Monoclinic Ta2NbRu6Pt3 from first principles

Ta2NbRu6Pt3 was built from NbRu2Pt (P4/mmm) by replacing 66.7% of the Nb by Ta in an ordered pattern.

Method
r2SCAN: meta-GGA DFT (our DFT code), gave the structure
PBEsol: plane-wave DFT (our DFT code), relaxed for itself
MACE-MPA-0: machine-learned potential, relaxed for itself
AM05: plane-wave DFT (VASP), at the r2SCAN geometry

Computing times, on virtual CPUs of a shared AMD EPYC server
Method | k-points | One run
r2SCAN (our DFT code) | 6×6×5 | 1.7 min on 1 CPU
PBEsol (our DFT code) | 6×6×5 | 67 s on 1 CPU
AM05 (VASP) | 6×6×5 | not given
r2SCAN+SOC (our DFT code) | 6×6×5 | 1.8 min on 4 CPUs
MACE-MPA-0 | n/a | under 1 s on 1 CPU
One run is the wall time to compute the 12-atom cell from scratch, at fixed geometry with those k-points, plus any analysis of its bands, orbitals and charges, which differs between methods.

The density of states is a broadened average over interpolated bands, and can be 20% or more from the value at the Fermi level itself.

Properties
Formation energy (eV/atom): r2SCAN gives −0.483, PBEsol gives −0.448, MACE-MPA-0 gives −0.434
Volume per atom (Å³): r2SCAN gives 14.75, PBEsol gives 14.54, MACE-MPA-0 gives 15.19
Bulk modulus (GPa): PBEsol gives 307, MACE-MPA-0 gives 295
Density of states within 0.4 eV of E_F (states/eV per atom): r2SCAN gives 0.68, PBEsol gives 0.73, AM05 gives 0.75
Shear modulus (GPa): PBEsol gives 177, MACE-MPA-0 gives 151
Debye temperature from elasticity (K): PBEsol gives 456, MACE-MPA-0 gives 426

It has no band gap in r2SCAN, and the states at the Fermi level are mainly Ru d.

Stability
At 0 K, r2SCAN finds no imaginary vibration at the zone centre.

Structure
Monoclinic, C2/m (No. 12), with a = 9.472 Å, b = 5.542 Å, c = 6.746 Å, β = 91.0°
Ta 4i (0.333, 0, 0.333)
Nb 2a (0, 0, 0)
Ru 8j (0.083, 0.250, 0.333), 4e (1/4, 1/4, 0)
Pt 4i (0.167, 0, 0.666), 2b (0, 1/2, 0)